Sr2Ir (I4/mcm)

This crystal was built from Sr2Ir (Fm-3m) by relaxing it anew from a structure of space group I4/mcm.

Method
r2SCAN: meta-GGA DFT (VASP), gave the structure
PBEsol: plane-wave DFT (VASP), relaxed for itself
PET-OMAD-S: machine-learned potential, relaxed for itself

Computing times, on virtual CPUs of a shared AMD EPYC server
Method | k-points | One run
r2SCAN (VASP) | 7×7×7 | not given
PBEsol (VASP) | 7×7×7 | not given
r2SCAN+D3(BJ)-ATM (our DFT code) | 7×7×7 | 64 s on 1 CPU
HSE12s+SOC (our DFT code) | 6×6×6 | 1.8 min on 16 CPUs
PET-OMAD-S | n/a | under 1 s on 1 CPU
One run is the wall time to compute the 6-atom cell from scratch, at fixed geometry with those k-points, plus any analysis of its bands, orbitals and charges, which differs between methods.

A machine-learned potential finds that this structure, once disturbed, distorts and gains at least 37 meV per atom. Optical values are for the mean permittivity over polarisations, from direct transitions, broadened by 0.1 eV or more, and lack excitons, local fields and phonons. They have a k-mesh of their own (12×12×12), which can leave them a few per cent off. Free electrons have Gaussian fillings of 0.2 eV here, and an assumed damping of 0.1 eV. In tests on known metals, the reflectance of orange or red light was typically 5 points off, but up to 30 in coloured ones such as copper and gold. In tests on known crystals, the index and extinction at 193 nm were typically 0.1 off, and at times 0.6.

Properties
Property | Method and value
Formation energy (eV/atom) | r2SCAN gives −0.116, PBEsol gives −0.048, PET-OMAD-S gives −0.057
Volume per atom (Å³) | r2SCAN gives 30.23, PBEsol gives 28.76, PET-OMAD-S gives 28.51
Reflectance at 589 nm (%) | r2SCAN gives 45.8, PBEsol gives 43.5
Refractive index at 589 nm | r2SCAN gives 2.28, PBEsol gives 2.56
Extinction coefficient at 193 nm | r2SCAN gives 1.07, PBEsol gives 1.11
Bulk modulus (GPa) | PET-OMAD-S gives 44

It has no band gap in r2SCAN. It has none in HSE12s+SOC either.

Stability
At 0 K, PBEsol in our DFT code finds it unstable, with imaginary vibration at the zone centre (down to 59i cm⁻¹). In r2SCAN another structure, of space group C2/m, lies 59 meV/atom lower.

Structure
The crystal is tetragonal (I4/mcm). Its primitive cell in POSCAR format:
Sr2Ir
1.0
-3.7084 3.7084 3.2968
3.7084 -3.7084 3.2968
3.7084 3.7084 -3.2968
Sr Ir
4 2
Direct
0.6915 0.1915 0.8831
0.3085 0.8085 0.1169
0.1915 0.3085 0.5
0.8085 0.6915 0.5
0.25 0.25 0
0.75 0.75 0